Relaxed structures: InGaSeTe

Biaxial strain was applied to InGaSeTe in the (0001) plane. Positive strain is tensile. Indices refer to the conventional cell of the ordered crystal (R3m). The atoms and the rest of the lattice relaxed, so that the only stress is the imposed one.

InGaSeTe (R3m), relaxed in PBEsol+D3(BJ) (GPAW):
{"group": "R3m", "cell": {"a": 3.97, "c": 24.028}, "sites": [["Ga", "3a", 0, 0, 0.9414], ["In", "3a", 0, 0, 0.0485], ["Se", "3a", 0, 0, 0.2301], ["Te", "3a", 0, 0, 0.446]]}

InGaSeTe (R3m), relaxed in PBE+D4 (CP2K):
{"group": "R3m", "cell": {"a": 4.055, "c": 24.793}, "sites": [["Ga", "3a", 0, 0, 0.0579], ["In", "3a", 0, 0, 0.9522], ["Se", "3a", 0, 0, 0.7675], ["Te", "3a", 0, 0, 0.5564]]}

InGaSeTe (R3m), +0.5% biaxial strain in the (0001) plane, relaxed in PBE+D3(BJ) (VASP):
{"group": "R3m", "cell": {"a": 4.069, "c": 24.729}, "sites": [["Ga", "3a", 0, 0, 0.058], ["In", "3a", 0, 0, 0.952], ["Se", "3a", 0, 0, 0.7673], ["Te", "3a", 0, 0, 0.5567]]}

InGaSeTe (R3m), +0.5% biaxial strain in the (0001) plane, relaxed in PBE+D4 (CP2K):
{"group": "R3m", "cell": {"a": 4.075, "c": 24.73}, "sites": [["Ga", "3a", 0, 0, 0.9419], ["In", "3a", 0, 0, 0.048], ["Se", "3a", 0, 0, 0.2326], ["Te", "3a", 0, 0, 0.4435]]}

InGaSeTe (R3m), +1% biaxial strain in the (0001) plane, relaxed in PBE+D3(BJ) (VASP):
{"group": "R3m", "cell": {"a": 4.089, "c": 24.646}, "sites": [["Ga", "3a", 0, 0, 0.9418], ["In", "3a", 0, 0, 0.0482], ["Se", "3a", 0, 0, 0.2328], ["Te", "3a", 0, 0, 0.4432]]}

InGaSeTe (R3m), +1% biaxial strain in the (0001) plane, relaxed in PBE+D4 (CP2K):
{"group": "R3m", "cell": {"a": 4.095, "c": 24.658}, "sites": [["Ga", "3a", 0, 0, 0.0582], ["In", "3a", 0, 0, 0.9518], ["Se", "3a", 0, 0, 0.7674], ["Te", "3a", 0, 0, 0.5566]]}

InGaSeTe (R3m), +1.5% biaxial strain in the (0001) plane, relaxed in PBE+D3(BJ) (VASP):
{"group": "R3m", "cell": {"a": 4.11, "c": 24.552}, "sites": [["Ga", "3a", 0, 0, 0.9415], ["In", "3a", 0, 0, 0.0485], ["Se", "3a", 0, 0, 0.2328], ["Te", "3a", 0, 0, 0.4432]]}

InGaSeTe (R3m), +1.5% biaxial strain in the (0001) plane, relaxed in PBEsol+D3(BJ) (GPAW):
{"group": "R3m", "cell": {"a": 4.029, "c": 23.769}, "sites": [["Ga", "3a", 0, 0, 0.9407], ["In", "3a", 0, 0, 0.0492], ["Se", "3a", 0, 0, 0.2302], ["Te", "3a", 0, 0, 0.4459]]}

InGaSeTe (R3m), +1.5% biaxial strain in the (0001) plane, relaxed in PBE+D4 (CP2K):
{"group": "R3m", "cell": {"a": 4.116, "c": 24.579}, "sites": [["Ga", "3a", 0, 0, 0.9416], ["In", "3a", 0, 0, 0.0484], ["Se", "3a", 0, 0, 0.2327], ["Te", "3a", 0, 0, 0.4433]]}

InGaSeTe (R3m), +1.5% biaxial strain in the (0001) plane, other dimensions held, relaxed in PBE+D3(BJ) (VASP):
{"group": "R3m", "cell": {"a": 4.11, "c": 24.818}, "sites": [["Ga", "3a", 0, 0, 0.9421], ["In", "3a", 0, 0, 0.0481], ["Se", "3a", 0, 0, 0.2336], ["Te", "3a", 0, 0, 0.4422]]}

InGaSeTe (R3m), +1.5% biaxial strain in the (0001) plane, other dimensions held, relaxed in PBE+D4 (CP2K):
{"group": "R3m", "cell": {"a": 4.116, "c": 24.797}, "sites": [["Ga", "3a", 0, 0, 0.942], ["In", "3a", 0, 0, 0.0481], ["Se", "3a", 0, 0, 0.2333], ["Te", "3a", 0, 0, 0.4426]]}
